Relaxed structures: Rb2CuTaS4

Films of Rb2CuTaS4 with (100) faces were cut to different thicknesses. Each has the bulk's composition, and bare surfaces. The in-plane lattice was held at the bulk's, and all atoms relaxed.

Rb2CuTaS4 (Fddd), relaxed in r2SCAN:
{"group": "Fddd", "origin": 2, "cell": {"a": 5.576, "b": 13.637, "c": 24.045}, "sites": [["Cu", "8b", 0.125, 0.125, 0.625], ["Rb", "16g", 0.125, 0.125, 0.3029], ["S", "32h", 0.1175, 0.2787, 0.4287], ["Ta", "8a", 0.125, 0.125, 0.125]]}

Rb2CuTaS4 (Fddd), relaxed in PBEsol:
{"group": "Fddd", "origin": 2, "cell": {"a": 5.521, "b": 13.437, "c": 23.665}, "sites": [["Cu", "8b", 0.125, 0.125, 0.625], ["Rb", "16g", 0.125, 0.125, 0.3032], ["S", "32h", 0.1202, 0.2776, 0.4294], ["Ta", "8a", 0.125, 0.125, 0.125]]}

The (100) surface of Rb2CuTaS4 (Fddd), 4.1 Å film, relaxed in r2SCAN:
24
Lattice="13.6377 0 0 -6.8189 12.0233 0 0 0 15.8129" pbc="T T F"
S 3.215 4.974 5.987
S 3.604 7.049 5.987
Ta 6.819 0 6.168
Rb 6.602 4.708 6.427
Rb 0.217 7.315 6.427
S -2.027 4.679 6.668
S 8.846 7.344 6.668
Cu 0 0 7.091
S 5.423 1.164 7.486
S 1.396 10.859 7.486
Rb 10.228 1.924 7.906
Ta -3.409 6.012 7.906
Cu 3.409 6.012 7.906
Rb -3.409 10.1 7.906
S 1.396 1.164 8.327
S 5.423 10.859 8.327
Cu 6.819 0 8.722
S 8.846 4.679 9.145
S -2.027 7.344 9.145
Rb 0.217 4.708 9.385
Rb 6.602 7.315 9.385
Ta 0 0 9.645
S 3.603 4.974 9.826
S 3.215 7.049 9.826

The (100) surface of Rb2CuTaS4 (Fddd), 4.1 Å film, relaxed in PBEsol:
24
Lattice="13.4372 0 0 -6.7186 11.8327 0 0 0 15.8129" pbc="T T F"
S 3.221 4.871 5.998
S 3.498 6.962 5.998
Ta 6.719 0 6.175
Rb 6.565 4.611 6.424
Rb 0.154 7.221 6.424
S -1.982 4.588 6.668
S 8.7 7.245 6.668
Cu 0 0 7.08
S 5.325 1.141 7.498
S 1.394 10.692 7.498
Rb 10.078 1.89 7.906
Ta -3.359 5.916 7.906
Cu 3.359 5.916 7.906
Rb -3.359 9.943 7.906
S 1.394 1.141 8.315
S 5.325 10.692 8.315
Cu 6.719 0 8.733
S 8.7 4.588 9.145
S -1.982 7.245 9.145
Rb 0.154 4.611 9.389
Rb 6.565 7.221 9.389
Ta 0 0 9.638
S 3.498 4.871 9.815
S 3.221 6.962 9.815

The (100) surface of Rb2CuTaS4 (Fddd), 5.5 Å film, relaxed in r2SCAN:
32
Lattice="13.6377 0 0 -6.8189 12.0233 0 0 0 17.1931" pbc="T T F"
Ta 6.819 0 5.559
S -2.201 4.564 6.553
S 9.019 7.459 6.553
S 5.215 0.967 6.735
S 1.604 11.057 6.735
Cu 0 0 6.856
Rb 6.118 4.428 6.914
Rb 0.701 7.596 6.914
S 2.88 5.073 7.095
S 3.939 6.951 7.095
Ta -3.409 6.012 7.768
S 1.466 1.16 7.971
S 5.353 10.864 7.971
Cu 6.819 0 8.088
Rb 10.099 1.848 8.127
Rb -3.28 10.175 8.127
Rb 0.13 4.164 9.066
Cu 3.409 6.012 9.105
Rb 6.689 7.859 9.066
S 8.762 4.852 9.222
S -1.943 7.171 9.222
Ta 0 0 9.426
S 7.348 0.939 10.098
S -0.529 11.084 10.098
Rb 4.11 1.584 10.279
Cu -3.409 6.012 10.337
Rb 2.709 10.439 10.279
S 5.014 5.045 10.458
S 1.805 6.978 10.458
S 12.429 1.447 10.64
S -5.61 10.576 10.64
Ta 3.409 6.012 11.634

The (100) surface of Rb2CuTaS4 (Fddd), 5.5 Å film, relaxed in PBEsol:
32
Lattice="13.4372 0 0 -6.7186 11.8327 0 0 0 17.1931" pbc="T T F"
Ta 6.719 0 5.625
S -2.156 4.475 6.562
S 8.875 7.358 6.562
S 5.111 0.961 6.794
S 1.608 10.872 6.794
Cu 0 0 6.861
Rb 6.035 4.367 6.897
Rb 0.684 7.466 6.897
S 2.835 4.978 7.064
S 3.884 6.855 7.064
Ta -3.359 5.916 7.783
S 1.469 1.154 7.959
S 5.25 10.679 7.959
Cu 6.719 0 8.137
Rb 9.952 1.823 8.139
Rb -3.234 10.01 8.139
Rb 0.125 4.094 9.054
Cu 3.359 5.916 9.056
Rb 6.593 7.739 9.054
S 8.609 4.763 9.234
S -1.891 7.07 9.234
Ta 0 0 9.41
S 7.243 0.938 10.129
S -0.525 10.894 10.129
Rb 4.043 1.55 10.296
Cu -3.359 5.916 10.332
Rb 2.675 10.283 10.296
S 4.967 4.955 10.399
S 1.752 6.877 10.399
S 12.234 1.442 10.631
S -5.516 10.391 10.631
Ta 3.359 5.916 11.568

The (100) surface of Rb2CuTaS4 (Fddd), 6.9 Å film, relaxed in r2SCAN:
40
Lattice="13.6377 0 0 -6.8189 12.0233 0 0 0 18.5733" pbc="T T F"
S 2.936 5.053 6.291
S 3.882 6.971 6.291
S -2.175 4.531 6.376
S 8.993 7.492 6.376
Rb 6.256 4.784 6.471
Rb 0.563 7.239 6.471
Ta 6.819 0 6.555
Cu 0 0 6.725
Ta -3.409 6.012 7.555
S 5.51 1.261 7.798
S 1.309 10.762 7.798
S 1.327 1.287 7.887
S 5.492 10.736 7.887
Rb 10.046 1.944 7.977
Rb -3.227 10.079 7.977
Cu 3.409 6.012 8.316
S 8.772 4.858 8.941
S -1.953 7.166 8.941
Ta 0 0 9.287
Cu 6.819 0 9.287
Rb 0 4.345 9.287
Rb 6.819 7.678 9.287
S 4.866 4.858 9.632
S 1.953 7.166 9.632
Cu -3.409 6.012 10.258
Rb 3.592 1.944 10.597
Rb 3.227 10.079 10.597
S 12.31 1.287 10.687
S -5.492 10.736 10.687
S 8.127 1.261 10.776
S -1.309 10.762 10.776
Ta 3.409 6.012 11.019
Cu 0 0 11.849
Ta 6.819 0 12.018
Rb 7.381 4.784 12.102
Rb -0.563 7.239 12.102
S 2.175 4.531 12.197
S 4.644 7.492 12.197
S 10.701 5.053 12.283
S -3.882 6.971 12.283

The (100) surface of Rb2CuTaS4 (Fddd), 6.9 Å film, relaxed in PBEsol:
40
Lattice="13.4372 0 0 -6.7186 11.8327 0 0 0 18.5733" pbc="T T F"
S 2.892 4.958 6.318
S 3.827 6.875 6.318
S -2.117 4.452 6.385
S 8.835 7.381 6.385
Rb 6.172 4.723 6.493
Rb 0.547 7.11 6.493
Ta 6.719 0 6.593
Cu 0 0 6.741
Ta -3.359 5.916 7.567
S 5.41 1.262 7.828
S 1.309 10.57 7.828
S 1.329 1.282 7.885
Rb 9.91 1.904 7.946
Rb -3.192 9.929 7.946
S 5.389 10.551 7.885
Cu 3.359 5.916 8.326
S 8.633 4.755 8.954
S -1.914 7.077 8.954
Ta 0 0 9.287
Cu 6.719 0 9.287
Rb 0 4.274 9.287
Rb 6.719 7.559 9.287
S 4.805 4.755 9.619
S 1.914 7.077 9.619
Cu -3.359 5.916 10.247
Rb 3.527 1.904 10.627
Rb 3.192 9.929 10.627
S 8.028 1.262 10.745
S 12.108 1.282 10.689
S -5.39 10.551 10.689
S -1.309 10.57 10.745
Ta 3.359 5.916 11.006
Cu 0 0 11.833
Ta 6.719 0 11.98
Rb 7.265 4.723 12.08
Rb -0.547 7.11 12.08
S 2.117 4.452 12.188
S 4.602 7.381 12.188
S 10.546 4.958 12.255
S -3.827 6.875 12.255
